Crystal record: Cu2ClI (Amm2)

Cu2ClI was built from In2ClI (Amm2; itself made from InI by substitution) by replacing In by Cu.

How was it computed?
We optimised the atoms and lattice with plane-wave rev-vdW-DF2 in VASP, keeping the symmetry.

Computing times, on virtual CPUs of a shared server
Method | k-points | One run
rev-vdW-DF2 (VASP) | 6×7×7 | 1.7 min on 1 CPU
One run is the wall time to compute the 4-atom cell from scratch, at fixed geometry with those k-points, plus any analysis of its bands, orbitals and charges, which differs between methods.

A machine-learned potential finds that this structure, once disturbed, distorts and gains at least 205 meV per atom. The formation energy's elemental references include the I2 molecule.

Where are the atoms?
data_Cu2ClI
_symmetry_space_group_name_H-M 'Amm2'
_symmetry_Int_Tables_number 38
_cell_length_a 3.875
_cell_length_b 3.93
_cell_length_c 10.864
_cell_angle_alpha 90
_cell_angle_beta 90
_cell_angle_gamma 90
loop_
_atom_site_label
_atom_site_fract_x
_atom_site_fract_y
_atom_site_fract_z
Cl1 0.5 0 0.1671
Cu1 0 0 0.5598
Cu2 0.5 0 0.3816
I1 0 0 0.8914

What does the calculation predict?
Property | rev-vdW-DF2
Formation energy (eV/atom) | −0.189
Volume per atom (Å³) | 20.68

It has no band gap in rev-vdW-DF2. Local-orbital LDA in the program SIESTA disagrees on the volume per atom, giving 18.26 Å³.